Computed properties of Zn3Sn5 (Pmmm)

This crystal was derived from In3Sn5 (Pmmm) by replacing In by Zn.

r2SCAN: meta-GGA DFT (VASP), gave the structure
PBEsol: plane-wave DFT (VASP), relaxed for itself

Computing times, on virtual CPUs of a shared Intel Xeon server
Method | k-points | One run
r2SCAN (VASP) | 8×8×4 | 3.4 min on 12 CPUs
PBEsol (VASP) | 8×8×4 | 3.1 min on 2 CPUs
MS-PBEl (VASP) | 8×8×4 | 4.3 min on 8 CPUs
r2SCAN+rVV10 (VASP) | 8×8×4 | 13 min on 2 CPUs
One run is the wall time to compute the 8-atom cell from scratch, at fixed geometry with those k-points, plus any analysis of its bands, orbitals and charges, which differs between methods.

The cell's proportions changed by 35% as it relaxed. A machine-learned potential finds that this structure, once disturbed, distorts and gains at least 23 meV per atom. In a related crystal, the density of states at E_F still moved on a denser k-mesh. The density of states is a broadened average over interpolated bands, and can be 20% or more from the value at the Fermi level itself.

Property | r2SCAN | PBEsol
Formation energy (eV/atom) | 0.259 | 0.106
Volume per atom (Å³) | 23.09 | 22.43
Density of states at E_F (states/eV per atom) | 0.39 | 0.40

It has no band gap in r2SCAN. The machine-learned potential PET-OMAD-S has no result, as it relaxes the parent to another structure.

In r2SCAN it is unstable against its elements.

{"space_group": "Pmmm (No. 47)", "abc_angstrom": [4.143, 5.331, 8.364], "angles": [90, 90, 90], "sites": [["Zn", "1a", 0, 0, 0], ["Zn", "2r", 0, 0.5, 0.2485], ["Sn", "1c", 0, 0, 0.5], ["Sn", "1f", 0.5, 0.5, 0], ["Sn", "1h", 0.5, 0.5, 0.5], ["Sn", "2s", 0.5, 0, 0.2252]]}